Relaxed structures: Mo3SnS8

Biaxial strain was applied to Mo3SnS8 in the (0001) plane. Positive strain is tensile. The atoms and the rest of the lattice relaxed, so that the only stress is the imposed one.

Mo3SnS8 (P-6m2), -0.5% biaxial strain in the (0001) plane, relaxed in r2SCAN+D3(BJ) (VASP):
{"group": "P-6m2", "cell": {"a": 3.258, "c": 24.532}, "sites": [["Mo", "1a", 0, 0, 0], ["Mo", "2h", "1/3", "2/3", 0.2486], ["S", "2g", 0, 0, 0.1864], ["S", "2g", 0, 0, 0.3108], ["S", "2h", "1/3", "2/3", 0.0622], ["S", "2h", "1/3", "2/3", 0.4329], ["Sn", "1b", 0, 0, 0.5]]}

Mo3SnS8 (P-6m2), -0.5% biaxial strain in the (0001) plane, relaxed in rev-vdW-DF2 (VASP):
{"group": "P-6m2", "cell": {"a": 3.26, "c": 24.476}, "sites": [["Mo", "1a", 0, 0, 0], ["Mo", "2h", "1/3", "2/3", 0.2488], ["S", "2g", 0, 0, 0.1859], ["S", "2g", 0, 0, 0.3117], ["S", "2h", "1/3", "2/3", 0.0629], ["S", "2h", "1/3", "2/3", 0.4314], ["Sn", "1b", 0, 0, 0.5]]}

Mo3SnS8 (P-6m2), +0.5% biaxial strain in the (0001) plane, relaxed in r2SCAN+D3(BJ) (VASP):
{"group": "P-6m2", "cell": {"a": 3.29, "c": 24.444}, "sites": [["Mo", "1a", 0, 0, 0], ["Mo", "2h", "1/3", "2/3", 0.2486], ["S", "2g", 0, 0, 0.1865], ["S", "2g", 0, 0, 0.3106], ["S", "2h", "1/3", "2/3", 0.0621], ["S", "2h", "1/3", "2/3", 0.4329], ["Sn", "1b", 0, 0, 0.5]]}

Mo3SnS8 (P-6m2), +0.5% biaxial strain in the (0001) plane, relaxed in rev-vdW-DF2 (VASP):
{"group": "P-6m2", "cell": {"a": 3.292, "c": 24.35}, "sites": [["Mo", "1a", 0, 0, 0], ["Mo", "2h", "1/3", "2/3", 0.2491], ["S", "2g", 0, 0, 0.1863], ["S", "2g", 0, 0, 0.3119], ["S", "2h", "1/3", "2/3", 0.0628], ["S", "2h", "1/3", "2/3", 0.4315], ["Sn", "1b", 0, 0, 0.5]]}

Mo3SnS8 (P-6m2), +1% biaxial strain in the (0001) plane, relaxed in r2SCAN+D3(BJ) (VASP):
{"group": "P-6m2", "cell": {"a": 3.307, "c": 24.402}, "sites": [["Mo", "1a", 0, 0, 0], ["Mo", "2h", "1/3", "2/3", 0.2486], ["S", "2g", 0, 0, 0.1866], ["S", "2g", 0, 0, 0.3106], ["S", "2h", "1/3", "2/3", 0.062], ["S", "2h", "1/3", "2/3", 0.4329], ["Sn", "1b", 0, 0, 0.5]]}

Mo3SnS8 (P-6m2), +1% biaxial strain in the (0001) plane, relaxed in rev-vdW-DF2 (VASP):
{"group": "P-6m2", "cell": {"a": 3.309, "c": 24.295}, "sites": [["Mo", "1a", 0, 0, 0], ["Mo", "2h", "1/3", "2/3", 0.2491], ["S", "2g", 0, 0, 0.1864], ["S", "2g", 0, 0, 0.3119], ["S", "2h", "1/3", "2/3", 0.0628], ["S", "2h", "1/3", "2/3", 0.4315], ["Sn", "1b", 0, 0, 0.5]]}

Mo3SnS8 (P-6m2), +1% biaxial strain in the (0001) plane, other dimensions held, relaxed in r2SCAN+D3(BJ) (VASP):
{"group": "P-6m2", "cell": {"a": 3.307, "c": 24.494}, "sites": [["Mo", "1a", 0, 0, 0], ["Mo", "2h", "1/3", "2/3", 0.2485], ["S", "2g", 0, 0, 0.1867], ["S", "2g", 0, 0, 0.3102], ["S", "2h", "1/3", "2/3", 0.0618], ["S", "2h", "1/3", "2/3", 0.4331], ["Sn", "1b", 0, 0, 0.5]]}

Mo3SnS8 (P-6m2), +1% biaxial strain in the (0001) plane, other dimensions held, relaxed in rev-vdW-DF2 (VASP):
{"group": "P-6m2", "cell": {"a": 3.309, "c": 24.405}, "sites": [["Mo", "1a", 0, 0, 0], ["Mo", "2h", "1/3", "2/3", 0.249], ["S", "2g", 0, 0, 0.1865], ["S", "2g", 0, 0, 0.3115], ["S", "2h", "1/3", "2/3", 0.0625], ["S", "2h", "1/3", "2/3", 0.4318], ["Sn", "1b", 0, 0, 0.5]]}
